Relaxed structures: Al2SiO5

One point defect at a time was put into Al2SiO5: O vacancy (site 5 of 10); O vacancy (site 9 of 10); Si vacancy (site 1 of 2). The perfect cell has 32 atoms. Its lattice was held, and the atoms relaxed.

A neutral O vacancy (site 5 of 10) in Al2SiO5 (P-1), 32-atom cell, relaxed in r2SCAN (VASP):
31
Lattice="5.5681 0.0004 -0.0001 1.3728 6.9891 0.0004 0.0011 2.2049 7.5345" pbc="T T T"
O 3.377 2.149 0.41
O 0.747 2.121 0.484
Si 4.902 5.074 0.493
Al 4.802 0.951 0.638
O 1.943 6.544 1.103
O 4.945 6.568 1.175
O 4.888 3.988 1.733
O 2.05 4.085 2.068
Al 3.463 2.909 2.223
Al 0.677 2.745 2.258
O 4.736 1.55 2.384
Si 2.039 5.679 2.494
O 2.172 1.656 2.782
Al 4.814 7.149 2.978
O 3.384 5.986 3.358
O 6.324 6.054 3.428
O 0.613 3.132 4.1
O 3.555 3.164 4.184
Al 2.089 2.061 4.608
Si 4.899 3.494 5.041
O 2.213 7.661 5.149
Al 3.522 6.318 5.28
Al 6.254 6.425 5.258
O 4.894 5.084 5.472
O 2.071 5.225 5.795
O 1.994 2.64 6.375
O 4.995 2.636 6.435
Al 2.134 8.238 6.903
Si 2.045 4.146 7.039
O 6.189 7.079 7.036
O 3.574 7.064 7.12

A neutral O vacancy (site 9 of 10) in Al2SiO5 (P-1), 32-atom cell, relaxed in r2SCAN (VASP):
31
Lattice="5.5681 0.0004 -0.0001 1.3728 6.9891 0.0004 0.0011 2.2049 7.5345" pbc="T T T"
O 3.349 2.161 0.429
O 0.737 2.128 0.504
Si 4.888 5.062 0.484
Al 4.792 0.982 0.59
O 1.937 6.55 1.098
O 4.935 6.572 1.142
O 4.862 3.995 1.742
O 1.996 4.094 2.129
Al 0.637 2.746 2.306
Al 3.43 2.935 2.267
O 4.697 1.549 2.377
Si 2.025 5.702 2.495
O 2.109 1.702 2.847
Al 4.817 7.13 2.907
O 3.38 6.006 3.344
O 6.316 6.084 3.425
O 3.575 3.195 4.18
Al 2.251 1.997 4.68
O 4.782 7.519 4.753
Si 5.071 3.472 4.9
O 2.228 7.65 5.15
Al 3.491 6.239 5.303
Al 6.259 6.432 5.271
O 4.919 5.089 5.44
O 2.048 5.202 5.793
O 2.006 2.636 6.381
O 5.02 2.65 6.399
Al 2.108 8.249 6.889
O 6.187 7.068 7.047
Si 2.028 4.141 7.052
O 3.555 7.048 7.124

A neutral O vacancy (site 9 of 10) in Al2SiO5 (P-1), 32-atom cell, relaxed in PBEsol (Quantum ESPRESSO):
31
Lattice="5.5913 -0.0003 -0.0007 1.3776 7.013 0.0006 -0.0001 2.2128 7.5627" pbc="T T T"
O 3.361 2.177 0.429
O 0.736 2.142 0.506
Si 4.91 5.08 0.485
Al 4.808 0.988 0.587
O 1.945 6.579 1.104
O 4.949 6.599 1.14
O 4.884 4.015 1.755
O 2.001 4.109 2.135
Al 0.639 2.758 2.319
Al 3.445 2.949 2.276
O 4.716 1.554 2.386
Si 2.028 5.723 2.504
O 2.119 1.706 2.857
Al 4.831 7.154 2.915
O 3.39 6.023 3.358
O 6.334 6.1 3.437
O 3.593 3.21 4.196
Al 2.261 2.008 4.698
O 4.801 7.543 4.77
Si 5.1 3.481 4.915
O 2.235 7.676 5.168
Al 3.505 6.256 5.323
Al 6.284 6.452 5.291
O 4.942 5.102 5.463
O 2.052 5.213 5.807
O 2.018 2.641 6.411
O 5.04 2.653 6.419
Al 2.117 8.275 6.918
Si 2.031 4.156 7.08
O 6.215 7.087 7.076
O 3.568 7.065 7.151
